TiVS3 (P21/m)

The starting structure is a calculated one from the Alexandria database (agm005829761).

Method
The geometry is from r2SCAN (our DFT code, 500 eV cutoff) under symmetry constraints. Single-point runs followed with the hybrid HSE06 (our DFT code). Values from PBEsol (our DFT code) follow a separate relaxation.

Computing times, on virtual CPUs of a shared AMD EPYC server
Method | k-points | One run
r2SCAN (our DFT code) | 5×9×4 | 54 s on 1 CPU
r2SCAN (VASP) | 5×9×4 | not given
PBEsol (our DFT code) | 5×9×4 | 32 s on 1 CPU
r2SCAN (our DFT code, second run) | 5×9×4 | 33 s on 1 CPU
HSE06 (our DFT code) | 5×9×4 | 1.7 min on 4 CPUs
HSE06 (VASP) | 3×5×2 | not given
PBEsol+DMFT (w2dynamics) | 10×6×4 | not given
One run is the wall time to compute the 10-atom cell from scratch, at fixed geometry with those k-points, plus any analysis of its bands, orbitals and charges, which differs between methods. DMFT's k-points and times are for primitive cells, which can have fewer atoms, and one run covers its bands and all the iterations of its loop.

The formation energy's elemental references include the S8 molecule. HSE06 tends to make a metal's bands too wide and its moments too large, so a GGA is often nearer to measurement. The density of states is a broadened average over interpolated bands, and can be 20% or more from the value at the Fermi level itself.

Structure
The crystal is monoclinic (P21/m). Its primitive cell in JSON:
{"lattice_angstrom": [[6.0247, 0.0, 0.0146], [0.0, 3.3231, 0.0], [-2.1625, 0.0, 8.2882]], "species": ["S", "S", "S", "S", "S", "S", "Ti", "Ti", "V", "V"], "fractional": [[0.5249, 0.75, 0.3282], [0.4751, 0.25, 0.6718], [0.7557, 0.75, 0.9971], [0.2443, 0.25, 0.0029], [0.9912, 0.75, 0.6798], [0.0088, 0.25, 0.3202], [0.2322, 0.75, 0.4945], [0.7678, 0.25, 0.5055], [0.3812, 0.75, 0.8679], [0.6188, 0.25, 0.1321]]}

Properties
Property | r2SCAN | HSE06 | PBEsol
Formation energy (eV/atom) | −1.394 | n/a | −1.323
Volume per atom (Å³) | 16.60 | n/a | 15.67
Bulk modulus (GPa) | n/a | n/a | 87
Density of states at E_F (states/eV per atom) | 0.54 | 0.33 | 0.58
Shear modulus (GPa) | n/a | n/a | 61

It has no band gap in r2SCAN, and the states at the Fermi level are mainly V d and Ti d. It has none in HSE06 either. Dynamical mean-field theory (PBEsol+DMFT in w2dynamics; U = 3.7 eV and J = 0.57 eV on Ti d; U = 4.9 eV and J = 0.64 eV on V d; a static U of 3 eV on S p) describes the paramagnet at 600 K. Such results depend on U and J, and some true Mott insulators stay metals. The paramagnet is a Fermi liquid. It has a mass enhancement of 1.6 and no large unscreened d moment.

Stability
At 0 K, PBEsol finds no imaginary vibration at the zone centre.